Trigonal Ge5C7 from first principles

This crystal was derived from Ge5Si7 (P3m1; itself made from Si by substitution) by replacing Si by C.

Method
PBE: plane-wave DFT (VASP), gave the structure
MACE-MPA-0: machine-learned potential, relaxed for itself

Computing times, on virtual CPUs of a shared server
Method | k-points | One run
PBE (VASP) | 11×11×2 | 4.8 min on 1 CPU
MACE-MPA-0 | n/a | under 1 s on 1 CPU
One run is the wall time to compute the 12-atom cell from scratch, at fixed geometry with those k-points, plus any analysis of its bands, orbitals and charges, which differs between methods.

An atom moved by 1.5 Å as the cell relaxed, so its bonds may not be those that it was built with. The cell's proportions changed by 26% as it relaxed. The density of states is a broadened average over interpolated bands, and can be 20% or more from the value at the Fermi level itself. The orbitals' densities at the program's own Fermi level add up to more than the PBE density of states. Two such values in three are over 10% too low, and some by half. The formation energy's elemental references include diamond-cubic C.

Properties
Property | Method and value
Formation energy (eV/atom) | PBE gives 0.756, MACE-MPA-0 gives 0.775
Volume per atom (Å³) | PBE gives 11.82, MACE-MPA-0 gives 11.64
Density of states within 0.4 eV of E_F (states/eV per atom) | PBE gives 0.14

It has no band gap in PBE, and the states at the Fermi level are mainly Ge p and C p.

Stability
At 0 K, MACE-MPA-0 finds almost no stiffness against one strain. In PBE it is unstable against its elements.

Structure
data_Ge5C7
_symmetry_space_group_name_H-M 'P3m1'
_symmetry_Int_Tables_number 156
_cell_length_a 2.982
_cell_length_b 2.982
_cell_length_c 18.415
_cell_angle_alpha 90
_cell_angle_beta 90
_cell_angle_gamma 120
loop_
_atom_site_label
_atom_site_fract_x
_atom_site_fract_y
_atom_site_fract_z
C1 0.6667 0.3333 0.8572
C2 0 0 0.7082
C3 0.6667 0.3333 0.5306
C4 0.3333 0.6667 0.5586
C5 0 0 0.4189
C6 0.6667 0.3333 0.4489
C7 0 0 0.338
Ge1 0 0 0.8153
Ge2 0.3333 0.6667 0.6668
Ge3 0.3333 0.6667 0.2896
Ge4 0.6667 0.3333 0.9662
Ge5 0.3333 0.6667 0.1517